ZrTiZnN (P2/m)

ZrTiZnN was derived from Ti2ZnN (R-3m) by replacing 50% of the Ti by Zr in an ordered pattern.

How was it computed?
The DFT code relaxed the cell in r2SCAN, with the DFT code's soft PAW datasets, plane waves to 500 eV, Gaussian smearing of 0.1 eV. A copy was also relaxed with the hybrid HSE06 and PBEsol.

Computing times, on virtual CPUs of a shared AMD EPYC server
Method | k-points | One run
r2SCAN | 12×7×5 | 2.3 min on 1 CPU
PBEsol | 12×7×5 | 60 s on 1 CPU
r2SCAN+rVV10 | 12×7×5 | 57 s on 1 CPU
HISS | 10×6×4 | 66 s on 4 CPUs
HSE06 | 10×6×4 | 66 s on 4 CPUs
One run is the wall time to compute the 8-atom cell from scratch, at fixed geometry with those k-points, plus any analysis of its bands, orbitals and charges, which differs between methods.

HSE06 tends to make a metal's bands too wide and its moments too large, so a GGA is often nearer to measurement. The density of states is a broadened average over interpolated bands, and can be 20% or more from the value at the Fermi level itself.

Where are the atoms?
data_ZrTiZnN
_symmetry_space_group_name_H-M 'P2/m'
_symmetry_Int_Tables_number 10
_cell_length_a 5.416
_cell_length_b 3.159
_cell_length_c 7.107
_cell_angle_alpha 90
_cell_angle_beta 105.35
_cell_angle_gamma 90
loop_
_atom_site_label
_atom_site_fract_x
_atom_site_fract_y
_atom_site_fract_z
N1 0 0.5 0.5
N2 0.5 0 0.5
Zr1 0.2333 0 0.684
Ti1 0.2783 0.5 0.3353
Zn1 0 0 0
Zn2 0.5 0.5 0

What does the calculation predict?
Formation energy (eV/atom): r2SCAN gives −1.053, HSE06 gives −1.017, PBEsol gives −1.050
Volume per atom (Å³): r2SCAN gives 14.66, HSE06 gives 14.69, PBEsol gives 14.35
Bulk modulus (GPa): HSE06 gives 137, PBEsol gives 136
Density of states within 0.4 eV of E_F (states/eV per atom): r2SCAN gives 0.51, HSE06 gives 0.38, PBEsol gives 0.56
Shear modulus (GPa): HSE06 gives 85, PBEsol gives 67
Debye temperature from elasticity (K): HSE06 gives 500, PBEsol gives 446

It has no band gap in r2SCAN, and the states at the Fermi level are mainly Ti d and Zr d. It has none in HISS or HSE06 either.

What is known of its stability?
At 0 K, r2SCAN finds no imaginary vibration at the zone centre. Its r2SCAN energy of mixing from Ti2ZnN and Zr2ZnN in the R-3m structure is +61 meV/atom.